BeZn2Te2Se (Cm)

This crystal was derived from BeZn2Te3 (P3m1; itself made from ZnTe by substitution) by replacing 33.3% of the Te by Se in an ordered pattern.

Method
HSE06: hybrid DFT, gave the structure
r2SCAN: meta-GGA DFT, relaxed for itself
PBE0+SOC: hybrid DFT, relaxed for itself

Computing times, on virtual CPUs of a shared AMD EPYC server
Method | k-points | One run
HSE06 | 4×4×4 | 1.9 min on 4 CPUs
r2SCAN | 6×6×6 | 4.5 min on 2 CPUs
PBE0+SOC | 4×4×4 | 7.9 min on 16 CPUs
One run is the wall time to compute the 12-atom cell from scratch, at fixed geometry with those k-points, plus any analysis of its bands, orbitals and charges, which differs between methods. Semilocal runs correct the energies, forces and stresses of HSE06 and PBE0+SOC for a coarse k-mesh, and a single run's time leaves them out.

PBE0 is a global hybrid on PBE. PBE0 typically makes a semiconductor's gap 0.5 eV too wide. The HSE06 k-mesh is coarse, which can put its gap about 0.05 eV off.

Structure
data_BeZn2Te2Se
_symmetry_space_group_name_H-M 'Cm'
_symmetry_Int_Tables_number 8
_cell_length_a 21.49
_cell_length_b 4.123
_cell_length_c 7.129
_cell_angle_alpha 90
_cell_angle_beta 109.33
_cell_angle_gamma 90
loop_
_atom_site_label
_atom_site_fract_x
_atom_site_fract_y
_atom_site_fract_z
Be1 0.7534 0 0.7715
Be2 0.2525 0 0.2371
Zn1 0.0773 0 0.7397
Zn2 0.5881 0 0.2578
Zn3 0.9087 0 0.2524
Zn4 0.4166 0 0.7384
Te1 0.6329 0 0.6403
Te2 0.1333 0 0.1256
Se1 0.7859 0 0.1202
Te3 0.2867 0 0.6199
Te4 0.4585 0 0.1275
Se2 0.9561 0 0.6197

Stability
At 0 K, PBEsol in a DFT program finds no imaginary vibration at the zone centre. Its HSE06 energy of mixing from BeZn2Te3 and BeZn2Se3 in the P3m1 structure is +35 meV/atom.

Properties
Property | HSE06 | r2SCAN | PBE0+SOC
Band gap (eV) | 2.28 | 1.86 | 2.62
Formation energy (eV/atom) | −0.613 | −0.583 | n/a
Volume per atom (Å³) | 24.84 | 24.67 | 24.80
Bulk modulus (GPa) | 55 | 57 | n/a
Harmonic-mean electron mass (m_e) | n/a | 0.180 | n/a

In HSE06 the gap is direct in this ordered cell. The machine-learned potential PET-OMAD-S+D3(BJ) disagrees on the formation energy, giving −0.368 eV/atom.